CoNiIr4 (P4/mmm)

This crystal was built from RhNiCu4 (P4/mmm) by replacing Rh by Co, then replacing Cu by Ir.

Method
The geometry is from r2SCAN (our DFT code, 500 eV cutoff) under symmetry constraints. Values from the hybrid HSE06 (our DFT code), PBEsol (our DFT code) and the machine-learned potential MACE-MPA-0 follow a separate relaxation.

Computing times, on virtual CPUs of a shared Intel Xeon server
Method | k-points | One run
r2SCAN (our DFT code) | 14×14×3 | 2.8 min on 1 CPU
PBEsol (our DFT code) | 14×14×3 | 1.8 min on 1 CPU
TM (VASP) | 14×14×3 | not given
r2SCAN+rVV10 (our DFT code) | 14×14×3 | 81 s on 1 CPU
HSE06 (our DFT code) | 11×11×3 | 90 s on 8 CPUs
MACE-MPA-0 | n/a | under 1 s on 1 CPU
PBEsol+DMFT (w2dynamics) | 18×18×4 | not given
One run is the wall time to compute the 6-atom cell from scratch, at fixed geometry with those k-points, plus any analysis of its bands, orbitals and charges, which differs between methods. DMFT's k-points and times are for primitive cells, which can have fewer atoms, and one run covers its bands and all the iterations of its loop.

r2SCAN tends to overstate a metal's moments. HSE06 tends to make a metal's bands too wide and its moments too large, so a GGA is often nearer to measurement. The density of states is a broadened average over interpolated bands, and can be 20% or more from the value at the Fermi level itself. Bulk CoNiIr4 was computed with parallel spins. At its relaxed geometry under PBEsol, one antiparallel start ends within 15 meV per magnetic atom, so the true order is left open. That test may not hold for r2SCAN, which finds much larger moments.

Properties
Formation energy (eV/atom): r2SCAN gives 0.049, PBEsol gives 0.038, MACE-MPA-0 gives 0.044
Spin moment per atom (μB): r2SCAN gives 0.24, HSE06 gives 0.44, PBEsol gives 0.20
Volume per atom (Å³): r2SCAN gives 13.12, PBEsol gives 12.89, MACE-MPA-0 gives 13.46
Bulk modulus (GPa): PBEsol gives 324, MACE-MPA-0 gives 305
Density of states at E_F (states/eV per atom): r2SCAN gives 1.09, HSE06 gives 0.50, PBEsol gives 1.20
Shear modulus (GPa): PBEsol gives 190, MACE-MPA-0 gives 159
Debye temperature from elasticity (K): PBEsol gives 445, MACE-MPA-0 gives 412
Highest phonon at Γ (cm⁻¹): r2SCAN gives 252, PBEsol gives 261, MACE-MPA-0 gives 231

It has no band gap in r2SCAN. It has none in HSE06 either. Dynamical mean-field theory (PBEsol+DMFT in w2dynamics; U = 7.3 eV and J = 0.88 eV on Co d; U = 8.5 eV and J = 0.93 eV on Ni d) describes the paramagnet at 600 K. Such results depend on U and J. The paramagnet is a Fermi liquid. It has a mass enhancement of 1.4 and no large unscreened d moment.

Stability
At 0 K, r2SCAN finds no imaginary vibration at the zone centre. In r2SCAN it is unstable against its elements.

Structure
The crystal is tetragonal, P4/mmm (No. 123), with a = 2.688 Å, c = 10.898 Å. Its sites are Ni 1a (0, 0, 0); Ir 2g (0, 0, 0.3361), 2h (1/2, 1/2, 0.1619); Co 1d (1/2, 1/2, 1/2).